Crystal record: YFeC2 (Cc)

This crystal was modelled from CeCoC2 (Cc) by replacing Co by Fe, then replacing Ce by Y.

Method
r2SCAN: meta-GGA DFT (our DFT code), gave the structure
PBEsol: plane-wave DFT (VASP), relaxed for itself
PET-OMat-S: machine-learned potential, relaxed for itself
LDA: plane-wave DFT (our DFT code), relaxed for itself

Computing times, on virtual CPUs of a shared AMD EPYC server
Method | k-points | One run
r2SCAN (our DFT code) | 11×11×6 | 4.1 min on 1 CPU
r2SCAN (VASP) | 11×11×6 | not given
PBEsol (VASP) | 11×11×6 | not given
LDA (our DFT code) | 11×11×6 | 57 s on 1 CPU
TASK (VASP) | 11×11×6 | not given
HSE06 (our DFT code) | 6×6×3 | 3.4 min on 1 CPU
HISS (our DFT code) | 6×6×3 | 3.8 min on 1 CPU
PET-OMat-S | n/a | under 1 s on 1 CPU
PBEsol+DMFT (w2dynamics) | 10×10×6 | not given
One run is the wall time to compute the 8-atom cell from scratch, at fixed geometry with those k-points, plus any analysis of its bands, orbitals and charges, which differs between methods. DMFT's k-points and times are for primitive cells, which can have fewer atoms, and one run covers its bands and all the iterations of its loop.

The properties listed below are for a state with no moment on Fe. The formation energy's elemental references include diamond-cubic C. The density of states is a broadened average over interpolated bands, and can be 20% or more from the value at the Fermi level itself.

Structure
The crystal is monoclinic (Cc). Its primitive cell in extended XYZ format, in Å:
8
Lattice="2.5871 -2.5921 0.0126 2.5871 2.5921 0.0126 -1.3721 0 7.1362" pbc="T T T"
C 3.181 0.965 1.638
C 2.495 -0.965 5.206
C 2.576 0.375 0.497
C 1.89 -0.375 4.065
Fe 1.887 -0.345 2.186
Fe 1.201 0.345 5.754
Y 2.573 -2.238 0.053
Y 1.887 2.238 3.621

Properties
Formation energy (eV/atom): r2SCAN gives −0.292, PBEsol gives −0.357, PET-OMat-S gives −0.319, LDA gives −0.405
Volume per atom (Å³): r2SCAN gives 11.98, PBEsol gives 11.77, PET-OMat-S gives 12.17, LDA gives 11.46
Bulk modulus (GPa): PET-OMat-S gives 159
Density of states at E_F (states/eV per atom): r2SCAN gives 0.48, PBEsol gives 0.55, LDA gives 0.52

It has no band gap in r2SCAN, and the states at the Fermi level are mainly Fe d. Dynamical mean-field theory (PBEsol+DMFT in w2dynamics; U = 6.6 eV and J = 0.82 eV on Fe d) describes the paramagnet at 600 K. Such results depend on U and J. The paramagnet is a Fermi liquid. It has a mass enhancement of 1.6 and no large unscreened d moment.

Stability
At 0 K, PET-OMat-S finds no imaginary vibration in a supercell of 32 atoms.